Relaxed structures: CdZnTe2

Films of CdZnTe2 with (11-20) faces were cut to different thicknesses. Each has the bulk's composition, and bare surfaces. Indices refer to the conventional cell of the ordered crystal (R3m). On the cubic axes of the simpler crystal in which Zn and Cd aren't told apart, (11-20) is of the type {110}. The in-plane lattice was held at the bulk's, and all atoms relaxed.

The (11-20) surface of CdZnTe2 (R3m), 6.8 Å film, relaxed in PBE (VASP):
12
Lattice="7.8687 0 0 -2.5947 7.3837 0 0 0 17.5185" pbc="T T F"
Te 1.205 4.538 6.232
Te 6.65 1.005 6.422
Cd 1.553 7.226 6.907
Zn -1.077 3.555 7.058
Zn 7.664 0.167 8.759
Te 2.371 0.995 8.759
Cd 2.395 3.862 8.759
Te 5.168 4.785 8.759
Zn -1.077 3.555 10.461
Cd 1.553 7.226 10.611
Te 6.65 1.005 11.097
Te 1.205 4.538 11.287
